Orthorhombic Sc6IrAg5 from first principles

The starting structure is a calculated one from the Alexandria database (agm006095653).

How was it computed?
The geometry is from r2SCAN (our DFT code, 500 eV cutoff) under symmetry constraints. Single-point runs followed with the hybrid HSE06 (our DFT code). Values from PBEsol (our DFT code) and the machine-learned potential PET-OMAD-S follow a separate relaxation.

Computing times, on virtual CPUs of a shared AMD EPYC server
Method | k-points | One run
r2SCAN (our DFT code) | 7×7×5 | 80 s on 1 CPU
r2SCAN (VASP) | 7×7×5 | not given
PBEsol (our DFT code) | 7×7×5 | 62 s on 1 CPU
MVS (VASP) | 7×7×5 | not given
r2SCAN+D3(BJ)+SOC (our DFT code) | 7×7×5 | 1.7 min on 8 CPUs
HSE06 (our DFT code) | 7×7×5 | 46 s on 12 CPUs
HISS (our DFT code) | 7×7×5 | 49 s on 12 CPUs
PET-OMAD-S | n/a | under 1 s on 1 CPU
One run is the wall time to compute the 12-atom cell from scratch, at fixed geometry with those k-points, plus any analysis of its bands, orbitals and charges, which differs between methods.

HSE06 tends to make a metal's bands too wide and its moments too large, so a GGA is often nearer to measurement. The density of states is a broadened average over interpolated bands, and can be 20% or more from the value at the Fermi level itself.

What does the calculation predict?
Property | r2SCAN | HSE06 | PBEsol | PET-OMAD-S
Formation energy (eV/atom) | −0.438 | n/a | −0.432 | −0.440
Volume per atom (Å³) | 19.31 | n/a | 18.77 | 18.70
Bulk modulus (GPa) | n/a | n/a | 101 | 95
Density of states within 0.4 eV of E_F (states/eV per atom) | 0.73 | 0.55 | 0.82 | n/a
Shear modulus (GPa) | n/a | n/a | 34 | 37
Debye temperature from elasticity (K) | n/a | n/a | 272 | 280
Highest phonon at Γ (cm⁻¹) | n/a | n/a | 249 | 247

It has no band gap in r2SCAN. It has none in HSE06 or HISS either.

What is known of its stability?
At 0 K, PBEsol finds no imaginary vibration at the zone centre.

Where are the atoms?
The crystal is orthorhombic (Cmmm). Its primitive cell in POSCAR format:
Sc6IrAg5
1.0
2.39 -7.1988 0
2.39 7.1988 0
0 0 6.7329
Sc Ag Ir
6 5 1
Direct
0 0 0.2346
0 0 0.7654
0.6585 0.3415 0.2429
0.3415 0.6585 0.7571
0.3415 0.6585 0.2429
0.6585 0.3415 0.7571
0.5 0.5 0.5
0.8257 0.1743 0
0.1743 0.8257 0
0.8322 0.1678 0.5
0.1678 0.8322 0.5
0.5 0.5 0